Crystal record: Pd5Sn (Cmme)

The starting structure is a calculated one, made by putting other elements into a structure from the Materials Project or the Crystallography Open Database and relaxing it with the learned potential PET-OMat.

How was it computed?
Our DFT code relaxed the cell in r2SCAN, with our DFT code's soft PAW datasets, plane waves to 500 eV, Gaussian smearing of 0.1 eV. That geometry also served for the hybrid HSE06 (our DFT code). A copy was also relaxed with PBEsol (our DFT code).

Computing times, on virtual CPUs of a shared AMD EPYC server
Method | k-points | One run
r2SCAN (our DFT code) | 7×7×4 | 89 s on 1 CPU
r2SCAN (VASP) | 7×7×4 | not given
PBEsol (our DFT code) | 7×7×4 | 62 s on 1 CPU
r2SCAN+SOC (our DFT code) | 7×7×4 | 81 s on 4 CPUs
HSE06 (our DFT code) | 7×7×4 | 91 s on 8 CPUs
One run is the wall time to compute the 12-atom cell from scratch, at fixed geometry with those k-points, plus any analysis of its bands, orbitals and charges, which differs between methods.

HSE06 tends to make a metal's bands too wide and its moments too large, so a GGA is often nearer to measurement. The density of states is a broadened average over interpolated bands, and can be 20% or more from the value at the Fermi level itself.

Where are the atoms?
The crystal is orthorhombic (Cmme). Its primitive cell in JSON:
{"lattice_angstrom": [[2.8471, -3.8241, 0.0], [2.8471, 3.8241, 0.0], [0.0, 0.0, 8.6104]], "species": ["Pd", "Pd", "Pd", "Pd", "Pd", "Pd", "Pd", "Pd", "Pd", "Pd", "Sn", "Sn"], "fractional": [[0.75, 0.75, 0.0], [0.25, 0.25, 0.0], [0.25, 0.75, 0.1689], [0.75, 0.25, 0.8311], [0.25, 0.75, 0.4987], [0.75, 0.25, 0.5013], [0.75, 0.75, 0.3345], [0.25, 0.25, 0.6655], [0.75, 0.75, 0.6655], [0.25, 0.25, 0.3345], [0.25, 0.75, 0.8266], [0.75, 0.25, 0.1734]]}

What does the calculation predict?
Method | Formation energy (eV/atom) | Volume per atom (Å³) | Bulk modulus (GPa) | Density of states within 0.4 eV of E_F (states/eV per atom)
r2SCAN | −0.361 | 15.62 | n/a | 0.74
HSE06 | n/a | n/a | n/a | 0.45
PBEsol | −0.373 | 15.28 | 188 | 0.81

It has no band gap in r2SCAN, and the states at the Fermi level are mainly Pd d. It has none in HSE06 either.

What is known of its stability?
At 0 K, PBEsol finds no imaginary vibration at the zone centre.